Relaxed structures: Ru2PtPdNi4

Biaxial strain was applied to Ru2PtPdNi4 in the (010) plane. Positive strain is tensile. Indices refer to the conventional cell of the ordered crystal (Pmm2). On the tetragonal axes of the simpler crystal in which Ni and Pd aren't told apart, (010) is of the type {100}. The atoms and the rest of the lattice relaxed, so that the only stress is the imposed one.

Ru2PtPdNi4 (Pmm2), -2% biaxial strain in the (010) plane, relaxed in r2SCAN (VASP):
{"group": "Pmm2", "cell": {"a": 3.608, "b": 3.835, "c": 7.111}, "sites": [["Ni", "1b", 0, 0.5, 0.7405], ["Ni", "1c", 0.5, 0, 0.2545], ["Ni", "1c", 0.5, 0, 0.7433], ["Ni", "1d", 0.5, 0.5, 0.5126], ["Pd", "1b", 0, 0.5, 0.2602], ["Pt", "1d", 0.5, 0.5, 0.9866], ["Ru", "1a", 0, 0, 0.512], ["Ru", "1a", 0, 0, 0.9902]]}

Ru2PtPdNi4 (Pmm2), -2% biaxial strain in the (010) plane, relaxed in PBEsol (VASP):
{"group": "Pmm2", "cell": {"a": 3.589, "b": 3.802, "c": 7.094}, "sites": [["Ni", "1b", 0, 0.5, 0.7409], ["Ni", "1c", 0.5, 0, 0.2545], ["Ni", "1c", 0.5, 0, 0.7435], ["Ni", "1d", 0.5, 0.5, 0.5114], ["Pd", "1b", 0, 0.5, 0.2597], ["Pt", "1d", 0.5, 0.5, 0.9879], ["Ru", "1a", 0, 0, 0.511], ["Ru", "1a", 0, 0, 0.991]]}

Ru2PtPdNi4 (Pmm2), -1% biaxial strain in the (010) plane, relaxed in r2SCAN (VASP):
{"group": "Pmm2", "cell": {"a": 3.645, "b": 3.79, "c": 7.183}, "sites": [["Ni", "1b", 0, 0.5, 0.7412], ["Ni", "1c", 0.5, 0, 0.2551], ["Ni", "1c", 0.5, 0, 0.7429], ["Ni", "1d", 0.5, 0.5, 0.512], ["Pd", "1b", 0, 0.5, 0.2595], ["Pt", "1d", 0.5, 0.5, 0.9872], ["Ru", "1a", 0, 0, 0.5124], ["Ru", "1a", 0, 0, 0.9897]]}

Ru2PtPdNi4 (Pmm2), -1% biaxial strain in the (010) plane, relaxed in PBEsol (VASP):
{"group": "Pmm2", "cell": {"a": 3.625, "b": 3.757, "c": 7.167}, "sites": [["Ni", "1b", 0, 0.5, 0.7416], ["Ni", "1c", 0.5, 0, 0.255], ["Ni", "1c", 0.5, 0, 0.7431], ["Ni", "1d", 0.5, 0.5, 0.5108], ["Pd", "1b", 0, 0.5, 0.2591], ["Pt", "1d", 0.5, 0.5, 0.9886], ["Ru", "1a", 0, 0, 0.5113], ["Ru", "1a", 0, 0, 0.9905]]}

Ru2PtPdNi4 (Pmm2), +1% biaxial strain in the (010) plane, relaxed in r2SCAN (VASP):
{"group": "Pmm2", "cell": {"a": 3.699, "b": 3.719, "c": 7.328}, "sites": [["Ni", "1b", 0, 0.5, 0.2579], ["Ni", "1b", 0, 0.5, 0.7439], ["Ni", "1c", 0.5, 0, 0.2576], ["Ni", "1d", 0.5, 0.5, 0.4891], ["Pd", "1c", 0.5, 0, 0.7417], ["Pt", "1d", 0.5, 0.5, 0.0114], ["Ru", "1a", 0, 0, 0.0115], ["Ru", "1a", 0, 0, 0.4869]]}

Ru2PtPdNi4 (Pmm2), +1% biaxial strain in the (010) plane, relaxed in PBEsol (VASP):
{"group": "Pmm2", "cell": {"a": 3.669, "b": 3.698, "c": 7.311}, "sites": [["Ni", "1b", 0, 0.5, 0.2576], ["Ni", "1b", 0, 0.5, 0.744], ["Ni", "1c", 0.5, 0, 0.2572], ["Ni", "1d", 0.5, 0.5, 0.4905], ["Pd", "1c", 0.5, 0, 0.7421], ["Pt", "1d", 0.5, 0.5, 0.01], ["Ru", "1a", 0, 0, 0.0106], ["Ru", "1a", 0, 0, 0.4881]]}

Ru2PtPdNi4 (Pmm2), +2% biaxial strain in the (010) plane, relaxed in r2SCAN (VASP):
{"group": "Pmm2", "cell": {"a": 3.654, "b": 3.756, "c": 7.401}, "sites": [["Ni", "1b", 0, 0.5, 0.2582], ["Ni", "1b", 0, 0.5, 0.7432], ["Ni", "1c", 0.5, 0, 0.257], ["Ni", "1d", 0.5, 0.5, 0.4898], ["Pd", "1c", 0.5, 0, 0.7423], ["Pt", "1d", 0.5, 0.5, 0.0105], ["Ru", "1a", 0, 0, 0.0123], ["Ru", "1a", 0, 0, 0.4866]]}

Ru2PtPdNi4 (Pmm2), +2% biaxial strain in the (010) plane, relaxed in PBEsol (VASP):
{"group": "Pmm2", "cell": {"a": 3.626, "b": 3.735, "c": 7.384}, "sites": [["Ni", "1b", 0, 0.5, 0.2579], ["Ni", "1b", 0, 0.5, 0.7434], ["Ni", "1c", 0.5, 0, 0.2567], ["Ni", "1d", 0.5, 0.5, 0.4911], ["Pd", "1c", 0.5, 0, 0.7427], ["Pt", "1d", 0.5, 0.5, 0.0092], ["Ru", "1a", 0, 0, 0.0113], ["Ru", "1a", 0, 0, 0.4878]]}

Ru2PtPdNi4 (Pmm2), +2% biaxial strain in the (010) plane, other dimensions held, relaxed in r2SCAN (VASP):
{"group": "Pmm2", "cell": {"a": 3.745, "b": 3.756, "c": 7.401}, "sites": [["Ni", "1b", 0, 0.5, 0.2576], ["Ni", "1b", 0, 0.5, 0.7446], ["Ni", "1c", 0.5, 0, 0.2573], ["Ni", "1d", 0.5, 0.5, 0.4888], ["Pd", "1c", 0.5, 0, 0.7417], ["Pt", "1d", 0.5, 0.5, 0.0118], ["Ru", "1a", 0, 0, 0.0117], ["Ru", "1a", 0, 0, 0.4866]]}

Ru2PtPdNi4 (Pmm2), +2% biaxial strain in the (010) plane, other dimensions held, relaxed in PBEsol (VASP):
{"group": "Pmm2", "cell": {"a": 3.713, "b": 3.735, "c": 7.384}, "sites": [["Ni", "1b", 0, 0.5, 0.2573], ["Ni", "1b", 0, 0.5, 0.7446], ["Ni", "1c", 0.5, 0, 0.257], ["Ni", "1d", 0.5, 0.5, 0.4903], ["Pd", "1c", 0.5, 0, 0.7422], ["Pt", "1d", 0.5, 0.5, 0.0102], ["Ru", "1a", 0, 0, 0.0106], ["Ru", "1a", 0, 0, 0.4878]]}
